Relaxed structures: MgCd4Zn2Te7

A uniaxial stress strained MgCd4Zn2Te7 along [100]. Positive strain is tensile. Indices refer to the conventional cell of the ordered crystal (Imm2). On the tetragonal axes of the simpler crystal in which Mg and Zn aren't told apart, [100] is of the type <100>. The atoms and the rest of the lattice relaxed, so that the only stress is the imposed one.

MgCd4Zn2Te7 (Imm2), relaxed in PBEsol (VASP):
{"group": "Imm2", "cell": {"a": 4.488, "b": 4.492, "c": 44.761}, "sites": [["Cd", "2a", 0, 0, 0.1411], ["Cd", "2a", 0, 0, 0.429], ["Cd", "2a", 0, 0, 0.7157], ["Cd", "2a", 0, 0, 0.8544], ["Mg", "2a", 0, 0, 0.0028], ["Te", "2b", 0, 0.5, 0.1036], ["Te", "2b", 0, 0.5, 0.2532], ["Te", "2b", 0, 0.5, 0.3918], ["Te", "2b", 0, 0.5, 0.5396], ["Te", "2b", 0, 0.5, 0.6784], ["Te", "2b", 0, 0.5, 0.817], ["Te", "2b", 0, 0.5, 0.9665], ["Zn", "2a", 0, 0, 0.2851], ["Zn", "2a", 0, 0, 0.5717]]}

MgCd4Zn2Te7 (Imm2), -2% uniaxial strain along [100], relaxed in r2SCAN (VASP):
{"group": "Imm2", "cell": {"a": 4.433, "b": 4.527, "c": 45.732}, "sites": [["Cd", "2b", 0, 0.5, 0.1405], ["Cd", "2b", 0, 0.5, 0.4292], ["Cd", "2b", 0, 0.5, 0.7153], ["Cd", "2b", 0, 0.5, 0.8543], ["Mg", "2b", 0, 0.5, 0.0027], ["Te", "2a", 0, 0, 0.1035], ["Te", "2a", 0, 0, 0.2535], ["Te", "2a", 0, 0, 0.3923], ["Te", "2a", 0, 0, 0.5394], ["Te", "2a", 0, 0, 0.6785], ["Te", "2a", 0, 0, 0.8173], ["Te", "2a", 0, 0, 0.9674], ["Zn", "2b", 0, 0.5, 0.2849], ["Zn", "2b", 0, 0.5, 0.5711]]}

MgCd4Zn2Te7 (Imm2), -2% uniaxial strain along [100], relaxed in PBEsol (VASP):
{"group": "Imm2", "cell": {"a": 4.398, "b": 4.495, "c": 45.318}, "sites": [["Cd", "2b", 0, 0.5, 0.1408], ["Cd", "2b", 0, 0.5, 0.4287], ["Cd", "2b", 0, 0.5, 0.7154], ["Cd", "2b", 0, 0.5, 0.8541], ["Mg", "2b", 0, 0.5, 0.0026], ["Te", "2a", 0, 0, 0.1039], ["Te", "2a", 0, 0, 0.2535], ["Te", "2a", 0, 0, 0.392], ["Te", "2a", 0, 0, 0.5399], ["Te", "2a", 0, 0, 0.6787], ["Te", "2a", 0, 0, 0.8173], ["Te", "2a", 0, 0, 0.9668], ["Zn", "2b", 0, 0.5, 0.2848], ["Zn", "2b", 0, 0.5, 0.5715]]}

MgCd4Zn2Te7 (Imm2), -1% uniaxial strain along [100], relaxed in r2SCAN (VASP):
{"group": "Imm2", "cell": {"a": 4.478, "b": 4.527, "c": 45.455}, "sites": [["Cd", "2b", 0, 0.5, 0.1406], ["Cd", "2b", 0, 0.5, 0.4293], ["Cd", "2b", 0, 0.5, 0.7155], ["Cd", "2b", 0, 0.5, 0.8545], ["Mg", "2b", 0, 0.5, 0.0028], ["Te", "2a", 0, 0, 0.1034], ["Te", "2a", 0, 0, 0.2534], ["Te", "2a", 0, 0, 0.3922], ["Te", "2a", 0, 0, 0.5393], ["Te", "2a", 0, 0, 0.6784], ["Te", "2a", 0, 0, 0.8172], ["Te", "2a", 0, 0, 0.9673], ["Zn", "2b", 0, 0.5, 0.285], ["Zn", "2b", 0, 0.5, 0.5712]]}

MgCd4Zn2Te7 (Imm2), -1% uniaxial strain along [100], relaxed in PBEsol (VASP):
{"group": "Imm2", "cell": {"a": 4.443, "b": 4.493, "c": 45.042}, "sites": [["Cd", "2a", 0, 0, 0.1409], ["Cd", "2a", 0, 0, 0.4289], ["Cd", "2a", 0, 0, 0.7155], ["Cd", "2a", 0, 0, 0.8543], ["Mg", "2a", 0, 0, 0.0027], ["Te", "2b", 0, 0.5, 0.1038], ["Te", "2b", 0, 0.5, 0.2534], ["Te", "2b", 0, 0.5, 0.3919], ["Te", "2b", 0, 0.5, 0.5397], ["Te", "2b", 0, 0.5, 0.6786], ["Te", "2b", 0, 0.5, 0.8171], ["Te", "2b", 0, 0.5, 0.9666], ["Zn", "2a", 0, 0, 0.285], ["Zn", "2a", 0, 0, 0.5716]]}

MgCd4Zn2Te7 (Imm2), +1% uniaxial strain along [100], relaxed in r2SCAN (VASP):
{"group": "Imm2", "cell": {"a": 4.526, "b": 4.569, "c": 44.897}, "sites": [["Cd", "2a", 0, 0, 0.1452], ["Cd", "2a", 0, 0, 0.2842], ["Cd", "2a", 0, 0, 0.5704], ["Cd", "2a", 0, 0, 0.8591], ["Mg", "2a", 0, 0, 0.997], ["Te", "2b", 0, 0.5, 0.1081], ["Te", "2b", 0, 0.5, 0.2468], ["Te", "2b", 0, 0.5, 0.3969], ["Te", "2b", 0, 0.5, 0.533], ["Te", "2b", 0, 0.5, 0.6831], ["Te", "2b", 0, 0.5, 0.8219], ["Te", "2b", 0, 0.5, 0.961], ["Zn", "2a", 0, 0, 0.4286], ["Zn", "2a", 0, 0, 0.7147]]}

MgCd4Zn2Te7 (Imm2), +1% uniaxial strain along [100], relaxed in PBEsol (VASP):
{"group": "Imm2", "cell": {"a": 4.492, "b": 4.533, "c": 44.475}, "sites": [["Cd", "2b", 0, 0.5, 0.1454], ["Cd", "2b", 0, 0.5, 0.2842], ["Cd", "2b", 0, 0.5, 0.5708], ["Cd", "2b", 0, 0.5, 0.8588], ["Mg", "2b", 0, 0.5, 0.997], ["Te", "2a", 0, 0, 0.1084], ["Te", "2a", 0, 0, 0.2469], ["Te", "2a", 0, 0, 0.3965], ["Te", "2a", 0, 0, 0.5336], ["Te", "2a", 0, 0, 0.6831], ["Te", "2a", 0, 0, 0.8217], ["Te", "2a", 0, 0, 0.9605], ["Zn", "2b", 0, 0.5, 0.4282], ["Zn", "2b", 0, 0.5, 0.7148]]}

MgCd4Zn2Te7 (Imm2), +2% uniaxial strain along [100], relaxed in r2SCAN (VASP):
{"group": "Imm2", "cell": {"a": 4.526, "b": 4.614, "c": 44.61}, "sites": [["Cd", "2a", 0, 0, 0.1451], ["Cd", "2a", 0, 0, 0.284], ["Cd", "2a", 0, 0, 0.5703], ["Cd", "2a", 0, 0, 0.859], ["Mg", "2a", 0, 0, 0.9968], ["Te", "2b", 0, 0.5, 0.1082], ["Te", "2b", 0, 0.5, 0.2469], ["Te", "2b", 0, 0.5, 0.3971], ["Te", "2b", 0, 0.5, 0.5331], ["Te", "2b", 0, 0.5, 0.6832], ["Te", "2b", 0, 0.5, 0.822], ["Te", "2b", 0, 0.5, 0.9612], ["Zn", "2a", 0, 0, 0.4286], ["Zn", "2a", 0, 0, 0.7146]]}

MgCd4Zn2Te7 (Imm2), +2% uniaxial strain along [100], relaxed in PBEsol (VASP):
{"group": "Imm2", "cell": {"a": 4.492, "b": 4.578, "c": 44.183}, "sites": [["Cd", "2a", 0, 0, 0.1453], ["Cd", "2a", 0, 0, 0.284], ["Cd", "2a", 0, 0, 0.5707], ["Cd", "2a", 0, 0, 0.8587], ["Mg", "2a", 0, 0, 0.9969], ["Te", "2b", 0, 0.5, 0.1085], ["Te", "2b", 0, 0.5, 0.247], ["Te", "2b", 0, 0.5, 0.3966], ["Te", "2b", 0, 0.5, 0.5337], ["Te", "2b", 0, 0.5, 0.6833], ["Te", "2b", 0, 0.5, 0.8219], ["Te", "2b", 0, 0.5, 0.9607], ["Zn", "2a", 0, 0, 0.4281], ["Zn", "2a", 0, 0, 0.7147]]}

MgCd4Zn2Te7 (Imm2), +2% uniaxial strain along [100], other dimensions held, relaxed in r2SCAN (VASP):
{"group": "Imm2", "cell": {"a": 4.527, "b": 4.614, "c": 45.172}, "sites": [["Cd", "2b", 0, 0.5, 0.1451], ["Cd", "2b", 0, 0.5, 0.2841], ["Cd", "2b", 0, 0.5, 0.5703], ["Cd", "2b", 0, 0.5, 0.8589], ["Mg", "2b", 0, 0.5, 0.9968], ["Te", "2a", 0, 0, 0.1082], ["Te", "2a", 0, 0, 0.247], ["Te", "2a", 0, 0, 0.3969], ["Te", "2a", 0, 0, 0.5332], ["Te", "2a", 0, 0, 0.6832], ["Te", "2a", 0, 0, 0.822], ["Te", "2a", 0, 0, 0.9611], ["Zn", "2b", 0, 0.5, 0.4285], ["Zn", "2b", 0, 0.5, 0.7147]]}

MgCd4Zn2Te7 (Imm2), +2% uniaxial strain along [100], other dimensions held, relaxed in PBEsol (VASP):
{"group": "Imm2", "cell": {"a": 4.492, "b": 4.578, "c": 44.761}, "sites": [["Cd", "2b", 0, 0.5, 0.1453], ["Cd", "2b", 0, 0.5, 0.284], ["Cd", "2b", 0, 0.5, 0.5708], ["Cd", "2b", 0, 0.5, 0.8586], ["Mg", "2b", 0, 0.5, 0.9969], ["Te", "2a", 0, 0, 0.1085], ["Te", "2a", 0, 0, 0.247], ["Te", "2a", 0, 0, 0.3965], ["Te", "2a", 0, 0, 0.5338], ["Te", "2a", 0, 0, 0.6833], ["Te", "2a", 0, 0, 0.8218], ["Te", "2a", 0, 0, 0.9606], ["Zn", "2b", 0, 0.5, 0.4281], ["Zn", "2b", 0, 0.5, 0.7147]]}
